Relaxed structures: Si2GeSn

In Si2GeSn, one Si atom in 14 (next to 1 Ge and 3 Sn) was replaced by B, Al or P. All runs used one cell of 28 atoms, in which the atoms and the lattice relaxed.

Si2GeSn (R3m), relaxed in LDA (CP2K):
{"group": "R3m", "cell": {"a": 4.031, "c": 19.8}, "sites": [["Ge", "3a", 0, 0, 0.7503], ["Si", "3a", 0, 0, 0.3794], ["Si", "3a", 0, 0, 0.8702], ["Sn", "3a", 0, 0, 0.2501]]}

B substituting for Si (next to 1 Ge and 3 Sn) in Si2GeSn (R3m), 1 in 14, relaxed in r2SCAN (our DFT code):
{"group": "R3", "cell": {"a": 10.688, "c": 19.981}, "sites": [["B", "3a", 0, 0, 0.8687], ["Ge", "3a", 0, 0, 0.7635], ["Ge", "9b", 0.0472, 0.239, 0.4157], ["Ge", "9b", 0.1421, 0.713, 0.7506], ["Si", "3a", 0, 0, 0.3796], ["Si", "9b", 0.0461, 0.2354, 0.0437], ["Si", "9b", 0.0505, 0.2432, 0.5354], ["Si", "9b", 0.143, 0.7193, 0.8702], ["Si", "9b", 0.1462, 0.7129, 0.3819], ["Sn", "3a", 0, 0, 0.2508], ["Sn", "9b", 0.0417, 0.2135, 0.913], ["Sn", "9b", 0.1457, 0.7166, 0.2518]]}

B substituting for Si (next to 1 Ge and 3 Sn) in Si2GeSn (R3m), 1 in 14, relaxed in PBE (our DFT code):
{"group": "R3", "cell": {"a": 10.784, "c": 20.151}, "sites": [["B", "3a", 0, 0, 0.8689], ["Ge", "3a", 0, 0, 0.764], ["Ge", "9b", 0.0472, 0.2391, 0.4156], ["Ge", "9b", 0.142, 0.7129, 0.7506], ["Si", "3a", 0, 0, 0.3795], ["Si", "9b", 0.046, 0.2353, 0.0435], ["Si", "9b", 0.0506, 0.2434, 0.5355], ["Si", "9b", 0.143, 0.7194, 0.8704], ["Si", "9b", 0.1464, 0.7128, 0.3819], ["Sn", "3a", 0, 0, 0.2507], ["Sn", "9b", 0.0416, 0.213, 0.9129], ["Sn", "9b", 0.1457, 0.7166, 0.2518]]}

B substituting for Si (next to 1 Ge and 3 Sn) in Si2GeSn (R3m), 1 in 14, relaxed in LDA (CP2K):
{"group": "R3", "cell": {"a": 10.535, "c": 19.678}, "sites": [["B", "3a", 0, 0, 0.8692], ["Ge", "3a", 0, 0, 0.7641], ["Ge", "9b", 0.0473, 0.2392, 0.4155], ["Ge", "9b", 0.1419, 0.7128, 0.7506], ["Si", "3a", 0, 0, 0.3794], ["Si", "9b", 0.0459, 0.2354, 0.0434], ["Si", "9b", 0.0506, 0.2434, 0.5357], ["Si", "9b", 0.1431, 0.7196, 0.8706], ["Si", "9b", 0.1465, 0.7126, 0.3817], ["Sn", "3a", 0, 0, 0.2508], ["Sn", "9b", 0.0415, 0.2131, 0.913], ["Sn", "9b", 0.1457, 0.7166, 0.2517]]}

Al substituting for Si (next to 1 Ge and 3 Sn) in Si2GeSn (R3m), 1 in 14, relaxed in r2SCAN (our DFT code):
{"group": "R3", "cell": {"a": 10.801, "c": 20.283}, "sites": [["Al", "3a", 0, 0, 0.8668], ["Ge", "3a", 0, 0, 0.7466], ["Ge", "9b", 0.0488, 0.2388, 0.4181], ["Ge", "9b", 0.1435, 0.7154, 0.7501], ["Si", "3a", 0, 0, 0.3804], ["Si", "9b", 0.0465, 0.2382, 0.5368], ["Si", "9b", 0.0488, 0.2403, 0.0469], ["Si", "9b", 0.1429, 0.7142, 0.3783], ["Si", "9b", 0.1445, 0.7158, 0.8689], ["Sn", "3a", 0, 0, 0.2511], ["Sn", "9b", 0.0483, 0.2394, 0.9192], ["Sn", "9b", 0.1405, 0.7134, 0.2501]]}

Al substituting for Si (next to 1 Ge and 3 Sn) in Si2GeSn (R3m), 1 in 14, relaxed in PBE (our DFT code):
{"group": "R3", "cell": {"a": 10.903, "c": 20.465}, "sites": [["Al", "3a", 0, 0, 0.8669], ["Ge", "3a", 0, 0, 0.7467], ["Ge", "9b", 0.0489, 0.2388, 0.4181], ["Ge", "9b", 0.1435, 0.7154, 0.7501], ["Si", "3a", 0, 0, 0.3803], ["Si", "9b", 0.0464, 0.2383, 0.5369], ["Si", "9b", 0.0488, 0.2404, 0.0468], ["Si", "9b", 0.1429, 0.7142, 0.3782], ["Si", "9b", 0.1445, 0.7158, 0.869], ["Sn", "3a", 0, 0, 0.2511], ["Sn", "9b", 0.0483, 0.2393, 0.9192], ["Sn", "9b", 0.1405, 0.7133, 0.25]]}

Al substituting for Si (next to 1 Ge and 3 Sn) in Si2GeSn (R3m), 1 in 14, relaxed in LDA (CP2K):
{"group": "R3", "cell": {"a": 10.649, "c": 19.975}, "sites": [["Al", "3a", 0, 0, 0.1328], ["Ge", "3a", 0, 0, 0.2532], ["Ge", "9b", 0.0487, 0.8101, 0.9167], ["Ge", "9b", 0.1435, 0.4279, 0.2486], ["Si", "3a", 0, 0, 0.6198], ["Si", "9b", 0.0475, 0.8096, 0.2886], ["Si", "9b", 0.0491, 0.8111, 0.7975], ["Si", "9b", 0.1416, 0.4284, 0.1295], ["Si", "9b", 0.1418, 0.4263, 0.62], ["Sn", "3a", 0, 0, 0.749], ["Sn", "9b", 0.0468, 0.8072, 0.4166], ["Sn", "9b", 0.1424, 0.4274, 0.7476]]}

P substituting for Si (next to 1 Ge and 3 Sn) in Si2GeSn (R3m), 1 in 14, relaxed in r2SCAN (our DFT code):
{"group": "R3", "cell": {"a": 10.816, "c": 20.047}, "sites": [["Ge", "3a", 0, 0, 0.7495], ["Ge", "9b", 0.0466, 0.2374, 0.4156], ["Ge", "9b", 0.1422, 0.7138, 0.7499], ["P", "3a", 0, 0, 0.8698], ["Si", "3a", 0, 0, 0.3796], ["Si", "9b", 0.0467, 0.236, 0.0472], ["Si", "9b", 0.0505, 0.2385, 0.5353], ["Si", "9b", 0.1414, 0.7137, 0.8695], ["Si", "9b", 0.1423, 0.715, 0.3809], ["Sn", "3a", 0, 0, 0.2504], ["Sn", "9b", 0.0472, 0.2393, 0.9174], ["Sn", "9b", 0.1455, 0.7169, 0.2511]]}

P substituting for Si (next to 1 Ge and 3 Sn) in Si2GeSn (R3m), 1 in 14, relaxed in PBE (our DFT code):
{"group": "R3", "cell": {"a": 10.926, "c": 20.312}, "sites": [["Ge", "3a", 0, 0, 0.2504], ["Ge", "9b", 0.0474, 0.809, 0.9167], ["Ge", "9b", 0.1427, 0.4293, 0.2509], ["P", "3a", 0, 0, 0.1301], ["Si", "3a", 0, 0, 0.6204], ["Si", "9b", 0.0471, 0.8083, 0.7972], ["Si", "9b", 0.0483, 0.8089, 0.2861], ["Si", "9b", 0.144, 0.4304, 0.6196], ["Si", "9b", 0.1455, 0.4281, 0.1313], ["Sn", "3a", 0, 0, 0.7494], ["Sn", "9b", 0.0504, 0.8121, 0.4156], ["Sn", "9b", 0.1413, 0.4274, 0.7491]]}

P substituting for Si (next to 1 Ge and 3 Sn) in Si2GeSn (R3m), 1 in 14, relaxed in LDA (CP2K):
{"group": "R3", "cell": {"a": 10.663, "c": 19.737}, "sites": [["Ge", "3a", 0, 0, 0.2507], ["Ge", "9b", 0.0471, 0.8089, 0.9168], ["Ge", "9b", 0.1425, 0.4293, 0.2512], ["P", "3a", 0, 0, 0.1299], ["Si", "3a", 0, 0, 0.6206], ["Si", "9b", 0.047, 0.8081, 0.7968], ["Si", "9b", 0.0483, 0.809, 0.286], ["Si", "9b", 0.144, 0.4307, 0.6196], ["Si", "9b", 0.1453, 0.4282, 0.131], ["Sn", "3a", 0, 0, 0.7497], ["Sn", "9b", 0.0502, 0.8122, 0.4156], ["Sn", "9b", 0.1411, 0.4273, 0.7493]]}
